Crystal record: HAsSe3 (R-3)

This crystal was modelled from HAsS3 (R-3; itself made from LiAsO3 by substitution) by replacing S by Se.

Method
We optimised the atoms and lattice with plane-wave PBE+D3(BJ) in GPAW, keeping the symmetry.

Computing times, on virtual CPUs of a shared server
Method | k-points | One run
PBE+D3(BJ) (GPAW) | 7×7×7 | 2.3 min on 6 CPUs
r2SCAN (VASP) | 7×7×7 | not given
One run is the wall time to compute the 10-atom cell from scratch, at fixed geometry with those k-points, plus any analysis of its bands, orbitals and charges, which differs between methods.

The cell's proportions changed by 35% as it relaxed. A machine-learned potential finds that this structure, once disturbed, distorts and gains at least 159 meV per atom. The density of states is a broadened average over interpolated bands, and can be 20% or more from the value at the Fermi level itself.

Structure
data_HAsSe3
_symmetry_space_group_name_H-M 'R-3'
_symmetry_Int_Tables_number 148
_cell_length_a 6.393
_cell_length_b 6.393
_cell_length_c 15.058
_cell_angle_alpha 90
_cell_angle_beta 90
_cell_angle_gamma 120
loop_
_atom_site_label
_atom_site_fract_x
_atom_site_fract_y
_atom_site_fract_z
H1 0 0 0.0799
Se1 0.0034 0.3151 0.1014
As1 0 0 0.3321

Properties
Property | PBE+D3(BJ)
Formation energy (eV/atom) | 0.227
Volume per atom (Å³) | 17.77
Density of states at E_F (states/eV per atom) | 0.49

It has no band gap in PBE+D3(BJ), and the states at the Fermi level are mainly Se p.

Stability
At 0 K, local-orbital PBE+D3 in the program CP2K finds it unstable, with imaginary vibration at the zone centre (down to 856i cm⁻¹). In PBE+D3(BJ) it is unstable against its elements.